Relaxed structures: Cu2ZnI4

Films of Cu2ZnI4 with (101) faces were cut to different thicknesses. Each has the bulk's composition, and bare surfaces. Indices refer to the conventional cell of the ordered crystal (I-42m). The in-plane lattice was held at the bulk's, and all atoms relaxed.

The (101) surface of Cu2ZnI4 (I-42m), 5.3 Å film, relaxed in HSE06:
7
Lattice="7.4137 -0.0254 0 -2.5428 5.6146 0 0 0 17.0572" pbc="T T F"
I 1.057 5.582 6.451
I 4.747 4.005 7.66
Cu 1.521 0.395 7.835
Zn 2.275 4.616 8.529
Cu 5.945 2.398 9.222
I 1.104 2.355 9.397
I 4.895 0.554 10.606

The (101) surface of Cu2ZnI4 (I-42m), 5.3 Å film, relaxed in PBEsol:
7
Lattice="7.2291 0.0008 0 -2.4602 5.4322 0 0 0 17.0572" pbc="T T F"
I 3.489 0.021 6.464
I 4.648 3.865 7.621
Cu 1.469 0.357 7.881
Zn 2.228 4.496 8.529
Cu 5.838 2.336 9.176
I 1.105 2.261 9.437
I 4.759 0.597 10.593

The (101) surface of Cu2ZnI4 (I-42m), 5.3 Å film, relaxed in r2SCAN:
7
Lattice="7.3419 -0.0078 0 -2.5051 5.5314 0 0 0 17.0572" pbc="T T F"
I 1.041 5.526 6.455
I 4.715 3.949 7.644
Cu 1.502 0.371 7.87
Zn 2.258 4.57 8.529
Cu 5.913 2.369 9.187
I 1.105 2.314 9.414
I 4.848 0.584 10.602

The (101) surface of Cu2ZnI4 (I-42m), 5.3 Å film, relaxed in r2SCAN+D3(BJ)-ATM:
7
Lattice="7.2843 -0.0025 0 -2.4815 5.4791 0 0 0 17.0572" pbc="T T F"
I 3.522 0.003 6.445
I 4.677 3.904 7.617
Cu 1.488 0.371 7.874
Zn 2.242 4.535 8.529
Cu 5.869 2.355 9.183
I 1.109 2.288 9.44
I 4.804 0.584 10.612

The (101) surface of Cu2ZnI4 (I-42m), 10.6 Å film, relaxed in HSE06:
14
Lattice="7.4137 -0.0254 0 -2.5428 5.6146 0 0 0 22.3734" pbc="T T F"
I 3.691 -0.006 6.346
Cu 1.56 0.326 7.676
I 4.841 3.901 7.705
Zn 2.365 4.561 8.375
I 1.122 2.334 9.173
Cu 6.007 2.797 9.803
I 4.857 0.54 10.493
I -1.427 4.46 11.88
Cu 3.532 5.06 12.57
I 2.231 2.836 13.2
Zn -0.262 3.371 13.998
I 6.014 1.049 14.668
Cu 3.451 1.183 14.697
I -0.248 4.977 16.028

The (101) surface of Cu2ZnI4 (I-42m), 10.6 Å film, relaxed in PBEsol:
14
Lattice="7.2291 0.0008 0 -2.4602 5.4322 0 0 0 22.3734" pbc="T T F"
I 3.561 0.018 6.433
Cu 1.509 0.261 7.816
I 4.718 3.742 7.752
Zn 2.287 4.425 8.469
I 1.091 2.215 9.292
Cu 5.859 2.76 9.835
I 4.68 0.589 10.549
I -1.375 4.393 11.824
Cu 3.445 4.94 12.539
I 2.231 2.731 13.081
Zn -0.219 3.29 13.905
I 5.92 1.013 14.622
Cu 3.423 1.128 14.558
I -0.207 4.857 15.94

The (101) surface of Cu2ZnI4 (I-42m), 10.6 Å film, relaxed in r2SCAN:
14
Lattice="7.3419 -0.0078 0 -2.5051 5.5314 0 0 0 22.3734" pbc="T T F"
I 3.624 -0.004 6.379
I 4.79 3.835 7.725
Cu 1.545 0.282 7.76
Zn 2.328 4.502 8.418
I 1.104 2.276 9.223
Cu 5.949 2.795 9.817
I 4.784 0.573 10.518
I -1.406 4.435 11.855
Cu 3.496 5.017 12.557
I 2.246 2.793 13.15
Zn -0.235 3.341 13.955
I 5.984 1.043 14.649
Cu 3.454 1.147 14.614
I -0.207 4.927 15.994

The (101) surface of Cu2ZnI4 (I-42m), 10.6 Å film, relaxed in r2SCAN+D3(BJ)-ATM:
14
Lattice="7.2843 -0.0025 0 -2.4815 5.4791 0 0 0 22.3734" pbc="T T F"
I 1.121 5.476 6.381
I 4.756 3.789 7.724
Cu 1.538 0.278 7.778
Zn 2.311 4.466 8.435
I 1.106 2.247 9.259
Cu 5.904 2.783 9.828
I 4.719 0.584 10.529
I -1.383 4.423 11.845
Cu 3.467 4.98 12.546
I 2.231 2.756 13.114
Zn -0.232 3.315 13.939
I 5.949 1.027 14.65
Cu 3.426 1.133 14.596
I -0.206 4.875 15.993

The (101) surface of Cu2ZnI4 (I-42m), 15.9 Å film, relaxed in HSE06:
21
Lattice="7.4137 -0.0254 0 -2.5428 5.6146 0 0 0 27.6897" pbc="T T F"
I 1.165 5.596 6.263
Cu 1.585 0.319 7.606
I 4.867 3.891 7.628
Zn 2.388 4.553 8.29
I 1.151 2.327 9.105
Cu 6.032 2.792 9.73
I 4.88 0.529 10.405
I -1.398 4.477 11.793
Cu 3.527 5.018 12.475
I 2.305 2.781 13.171
Zn -0.183 3.338 13.845
I 6.009 1.076 14.518
Cu 3.521 1.632 15.215
I -0.237 5.003 15.897
I 3.46 3.269 17.284
Cu 0.999 3.895 17.96
I -0.302 1.669 18.584
Zn 4.622 2.181 19.4
Cu 0.92 0.018 20.083
I 0.942 5.497 20.062
I 4.645 3.789 21.427

The (101) surface of Cu2ZnI4 (I-42m), 15.9 Å film, relaxed in PBEsol:
21
Lattice="7.2291 0.0008 0 -2.4602 5.4322 0 0 0 27.6897" pbc="T T F"
I 3.627 0.027 6.423
I 4.796 3.754 7.747
Cu 1.588 0.277 7.826
Zn 2.36 4.431 8.451
I 1.167 2.228 9.306
Cu 5.928 2.76 9.833
I 4.735 0.588 10.531
I -1.338 4.408 11.815
Cu 3.457 4.88 12.509
I 2.288 2.676 13.146
Zn -0.168 3.238 13.845
I 5.863 1.022 14.544
Cu 3.435 1.597 15.181
I -0.276 4.889 15.874
I 3.358 3.238 17.159
Cu 0.938 3.774 17.856
I -0.29 1.568 18.383
Zn 4.496 2.126 19.238
I 0.938 5.28 19.942
Cu -1.561 5.397 19.864
I 4.511 3.7 21.267

The (101) surface of Cu2ZnI4 (I-42m), 15.9 Å film, relaxed in r2SCAN:
21
Lattice="7.3419 -0.0078 0 -2.5051 5.5314 0 0 0 27.6897" pbc="T T F"
I 1.152 5.519 6.321
Cu 1.588 0.283 7.716
I 4.834 3.832 7.672
Zn 2.369 4.496 8.355
I 1.15 2.273 9.186
Cu 5.989 2.788 9.767
I 4.818 0.561 10.455
I -1.377 4.445 11.798
Cu 3.499 4.962 12.485
I 2.304 2.74 13.163
Zn -0.175 3.296 13.845
I 5.95 1.058 14.527
Cu 3.49 1.625 15.205
I -0.246 4.957 15.892
I 3.424 3.263 17.235
Cu 0.977 3.851 17.922
I -0.281 1.626 18.504
Zn 4.587 2.168 19.335
I 0.955 5.408 20.018
Cu -1.578 5.515 19.974
I 4.62 3.757 21.369

The (101) surface of Cu2ZnI4 (I-42m), 15.9 Å film, relaxed in r2SCAN+D3(BJ)-ATM:
21
Lattice="7.2843 -0.0025 0 -2.4815 5.4791 0 0 0 27.6897" pbc="T T F"
I 1.138 5.459 6.348
I 4.784 3.777 7.694
Cu 1.565 0.27 7.761
Zn 2.336 4.452 8.397
I 1.139 2.237 9.249
Cu 5.93 2.769 9.8
I 4.742 0.566 10.49
I -1.358 4.428 11.806
Cu 3.469 4.92 12.493
I 2.29 2.699 13.149
Zn -0.173 3.268 13.845
I 5.915 1.039 14.541
Cu 3.468 1.618 15.197
I -0.262 4.924 15.884
I 3.42 3.269 17.2
Cu 0.98 3.829 17.89
I -0.263 1.602 18.44
Zn 4.567 2.161 19.292
Cu -1.547 5.464 19.928
I 0.978 5.355 19.995
I 4.6 3.726 21.342

The (101) surface of Cu2ZnI4 (I-42m), 21.3 Å film, relaxed in HSE06:
28
Lattice="7.4137 -0.0254 0 -2.5428 5.6146 0 0 0 33.006" pbc="T T F"
I 1.195 5.597 6.199
Cu 1.616 0.321 7.543
I 4.897 3.894 7.557
Zn 2.421 4.553 8.224
I 1.182 2.328 9.041
Cu 6.062 2.792 9.657
I 4.909 0.532 10.337
I -1.374 4.482 11.716
Cu 3.554 5.021 12.409
I 2.33 2.782 13.093
Zn -0.158 3.342 13.763
I 6.034 1.082 14.45
Cu 3.544 1.636 15.141
I -0.219 5.004 15.811
I 3.483 3.297 17.195
Cu 0.99 3.863 17.865
I -0.237 1.625 18.556
Zn 4.692 2.155 19.243
I 0.929 5.531 19.913
Cu 0.981 0.473 20.597
I 4.638 3.821 21.29
I 0.919 2.108 22.669
Cu 5.873 2.706 23.349
I 4.57 0.479 23.965
Zn 2.081 1.016 24.782
I -1.6 4.334 25.449
Cu 3.25 4.444 25.463
I 2.105 2.625 26.807

The (101) surface of Cu2ZnI4 (I-42m), 21.3 Å film, relaxed in PBEsol:
28
Lattice="7.2291 0.0008 0 -2.4602 5.4322 0 0 0 33.006" pbc="T T F"
I 3.663 0.03 6.419
I 4.83 3.758 7.74
Cu 1.622 0.281 7.819
Zn 2.395 4.436 8.45
I 1.203 2.231 9.303
Cu 5.963 2.765 9.826
I 4.773 0.593 10.531
I -1.297 4.416 11.805
Cu 3.502 4.891 12.513
I 2.335 2.683 13.142
Zn -0.123 3.247 13.831
I 5.911 1.033 14.55
Cu 3.48 1.603 15.181
I -0.237 4.891 15.861
I 3.403 3.266 17.145
Cu 0.962 3.736 17.825
I -0.214 1.533 18.456
Zn 4.563 2.096 19.175
I 0.905 5.308 19.864
Cu 0.936 0.456 20.493
I 4.459 3.749 21.201
I 0.868 2.097 22.475
Cu 5.68 2.637 23.18
I 4.452 0.429 23.703
Zn 2.008 0.988 24.556
Cu 3.181 4.261 25.187
I -1.548 4.142 25.266
I 2.023 2.56 26.587

The (101) surface of Cu2ZnI4 (I-42m), 21.3 Å film, relaxed in r2SCAN:
28
Lattice="7.3419 -0.0078 0 -2.5051 5.5314 0 0 0 33.006" pbc="T T F"
I 1.176 5.519 6.268
I 4.857 3.83 7.616
Cu 1.61 0.281 7.661
Zn 2.392 4.496 8.303
I 1.173 2.272 9.131
Cu 6.012 2.786 9.71
I 4.844 0.56 10.404
I -1.353 4.445 11.739
Cu 3.526 4.965 12.438
I 2.333 2.739 13.11
Zn -0.149 3.299 13.783
I 5.979 1.061 14.482
Cu 3.517 1.626 15.157
I -0.221 4.952 15.831
I 3.454 3.284 17.175
Cu 0.984 3.811 17.849
I -0.216 1.588 18.524
Zn 4.649 2.139 19.223
I 0.928 5.435 19.896
Cu 0.973 0.475 20.568
I 4.582 3.8 21.267
I 0.91 2.111 22.602
Cu 5.807 2.693 23.296
I 4.549 0.468 23.876
Zn 2.073 1.019 24.703
Cu 3.252 4.358 25.345
I -1.557 4.258 25.39
I 2.106 2.607 26.739

The (101) surface of Cu2ZnI4 (I-42m), 21.3 Å film, relaxed in r2SCAN+D3(BJ)-ATM:
28
Lattice="7.2843 -0.0025 0 -2.4815 5.4791 0 0 0 33.006" pbc="T T F"
I 1.167 5.463 6.313
Cu 1.592 0.269 7.725
I 4.811 3.776 7.658
Zn 2.362 4.455 8.364
I 1.165 2.236 9.213
Cu 5.955 2.768 9.763
I 4.769 0.565 10.46
I -1.337 4.427 11.769
Cu 3.492 4.921 12.468
I 2.316 2.695 13.118
Zn -0.151 3.267 13.805
I 5.94 1.038 14.52
Cu 3.488 1.613 15.171
I -0.245 4.915 15.846
I 3.443 3.284 17.16
Cu 0.981 3.779 17.835
I -0.205 1.557 18.486
Zn 4.62 2.126 19.201
I 0.94 5.374 19.888
Cu 0.973 0.479 20.538
I 4.529 3.783 21.237
I 0.924 2.125 22.546
Cu 5.77 2.684 23.243
I 4.526 0.457 23.793
Zn 2.069 1.021 24.642
I -1.517 4.211 25.348
Cu 3.242 4.318 25.281
I 2.1 2.584 26.693
